Ti6C2N (P42/mnm)

The starting structure is a calculated one from the Alexandria database (agm003484844).

How was it computed?
The geometry is from r2SCAN (our DFT code, 500 eV cutoff) under symmetry constraints. Single-point runs followed with the hybrid HSE06 (our DFT code). Values from PBEsol (our DFT code) follow a separate relaxation.

Computing times, on virtual CPUs of a shared AMD EPYC server
Method | k-points | One run
r2SCAN (our DFT code) | 6×6×4 | 91 s on 1 CPU
r2SCAN (VASP) | 6×6×4 | not given
PBEsol (our DFT code) | 6×6×4 | 41 s on 1 CPU
MS-PBEl (VASP) | 6×6×4 | not given
r2SCAN (our DFT code, second run) | 6×6×4 | 83 s on 1 CPU
HSE06 (our DFT code) | 6×6×4 | 1.7 min on 8 CPUs
HSE12s (our DFT code) | 6×6×4 | 2 min on 8 CPUs
PBEsol+DMFT (w2dynamics) | 8×8×4 | not given
One run is the wall time to compute the 18-atom cell from scratch, at fixed geometry with those k-points, plus any analysis of its bands, orbitals and charges, which differs between methods. DMFT's k-points and times are for primitive cells, which can have fewer atoms, and one run covers its bands and all the iterations of its loop.

The formation energy's elemental references include diamond-cubic C. HSE06 tends to make a metal's bands too wide and its moments too large, so a GGA is often nearer to measurement. The density of states is a broadened average over interpolated bands, and can be 20% or more from the value at the Fermi level itself.

What does the calculation predict?
Method | Formation energy (eV/atom) | Volume per atom (Å³) | Bulk modulus (GPa) | Density of states within 0.4 eV of E_F (states/eV per atom)
r2SCAN | −1.023 | 12.83 | n/a | 0.56
HSE06 | n/a | n/a | n/a | 0.42
PBEsol | −0.972 | 12.57 | 204 | 0.61

It has no band gap in r2SCAN, and the states at the Fermi level are mainly Ti d. It has none in HSE06 or HSE12s either. Dynamical mean-field theory (PBEsol+DMFT in w2dynamics; U = 4.6 eV and J = 0.57 eV on Ti d; a static U of 6 eV on N p) describes the paramagnet at 600 K. Such results depend on U and J, and some true Mott insulators stay metals. The paramagnet is a Fermi liquid. It has a mass enhancement of 1.2 and no large unscreened d moment.

What is known of its stability?
At 0 K, PBEsol finds no imaginary vibration at the zone centre, though the machine-learned potential PET-OMAD-S finds it unstable, with imaginary vibration at the zone centre (down to 147i cm⁻¹).

Where are the atoms?
The crystal is tetragonal (P42/mnm). Its primitive cell in extended XYZ format, in Å:
18
Lattice="4.986 0 0 0 4.986 0 0 0 9.2889" pbc="T T T"
C 0 0 3.086
C 0 0 6.203
C 2.493 2.493 7.731
C 2.493 2.493 1.558
N 0 0 0
N 2.493 2.493 4.644
Ti 1.481 1.481 0
Ti 3.505 3.505 0
Ti 1.012 3.974 4.644
Ti 3.974 1.012 4.644
Ti 1.488 1.488 3.121
Ti 3.498 3.498 6.167
Ti 1.005 3.981 7.766
Ti 3.981 1.005 1.523
Ti 3.498 3.498 3.121
Ti 1.488 1.488 6.167
Ti 3.981 1.005 7.766
Ti 1.005 3.981 1.523